Relaxed structures: PdNi2

Biaxial strain was applied to PdNi2 in the (0001) plane. Positive strain is tensile. Indices refer to the conventional cell of the ordered crystal (P-3m1). On the cubic axes of the simpler crystal in which Pd and Ni aren't told apart, (0001) is of the type {111}. The atoms and the rest of the lattice relaxed, so that the only stress is the imposed one.

PdNi2 (P-3m1), -0.75% biaxial strain in the (0001) plane, spin-polarized, relaxed in PBEsol (VASP) (doubtful):
{"group": "P-3m1", "cell": {"a": 2.578, "c": 6.192}, "sites": [["Ni", "2d", "1/3", "2/3", 0.6536], ["Pd", "1a", 0, 0, 0]]}

PdNi2 (P-3m1), +0.75% biaxial strain in the (0001) plane, spin-polarized, relaxed in PBEsol (VASP) (doubtful):
{"group": "P-3m1", "cell": {"a": 2.617, "c": 6.124}, "sites": [["Ni", "2d", "1/3", "2/3", 0.6535], ["Pd", "1a", 0, 0, 0]]}

PdNi2 (P-3m1), +1.5% biaxial strain in the (0001) plane, spin-polarized, relaxed in PBEsol (VASP):
{"group": "P-3m1", "cell": {"a": 2.637, "c": 6.091}, "sites": [["Ni", "2d", "1/3", "2/3", 0.6535], ["Pd", "1a", 0, 0, 0]]}

PdNi2 (P-3m1), +1.5% biaxial strain in the (0001) plane, other dimensions held, spin-polarized, relaxed in PBEsol (VASP) (doubtful):
{"group": "P-3m1", "cell": {"a": 2.637, "c": 6.158}, "sites": [["Ni", "2d", "1/3", "2/3", 0.6534], ["Pd", "1a", 0, 0, 0]]}
